Crystal record: YLu3Al4 (Im-3m)

This crystal was modelled from YAl (Pm-3m) by replacing 75% of the Y by Lu in an ordered pattern.

r2SCAN: meta-GGA DFT (our DFT code), gave the structure
HSE06: hybrid DFT (our DFT code), relaxed for itself
PBEsol: plane-wave DFT (our DFT code), relaxed for itself
PET-OMat-S: machine-learned potential, relaxed for itself

Computing times, on virtual CPUs of a shared AMD EPYC server
Method | k-points | One run
r2SCAN (our DFT code) | 8×8×8 | 46 s on 1 CPU
PBEsol (our DFT code) | 8×8×8 | 17 s on 1 CPU
r2SCAN+SOC (our DFT code) | 8×8×8 | 74 s on 1 CPU
r2SCAN-L (VASP) | 8×8×8 | not given
HSE06 (our DFT code) | 7×7×7 | 38 s on 8 CPUs
PET-OMat-S | n/a | under 1 s on 1 CPU
One run is the wall time to compute the 8-atom cell from scratch, at fixed geometry with those k-points, plus any analysis of its bands, orbitals and charges, which differs between methods.

HSE06 tends to make a metal's bands too wide and its moments too large, so a GGA is often nearer to measurement. The density of states is a broadened average over interpolated bands, and can be 20% or more from the value at the Fermi level itself.

data_YLu3Al4
_symmetry_space_group_name_H-M 'Im-3m'
_symmetry_Int_Tables_number 229
_cell_length_a 7.043
_cell_length_b 7.043
_cell_length_c 7.043
_cell_angle_alpha 90
_cell_angle_beta 90
_cell_angle_gamma 90
loop_
_atom_site_label
_atom_site_fract_x
_atom_site_fract_y
_atom_site_fract_z
Al1 0.25 0.25 0.25
Lu1 0 0 0.5
Y1 0 0 0

Property | r2SCAN | HSE06 | PBEsol | PET-OMat-S
Formation energy (eV/atom) | −0.431 | −0.440 | −0.399 | −0.381
Volume per atom (Å³) | 21.83 | 22.12 | 21.30 | 22.16
Bulk modulus (GPa) | n/a | 69 | 71 | 67
Density of states within 0.4 eV of E_F (states/eV per atom) | 0.40 | 0.36 | 0.44 | n/a
Shear modulus (GPa) | n/a | 44 | 39 | 30

It has no band gap in r2SCAN, and the states at the Fermi level are mainly Lu d and Al p. It has none in HSE06 either.

At 0 K, r2SCAN finds no imaginary vibration at the zone centre. Its r2SCAN energy of mixing from YAl and LuAl in the Pm-3m structure is +7 meV/atom.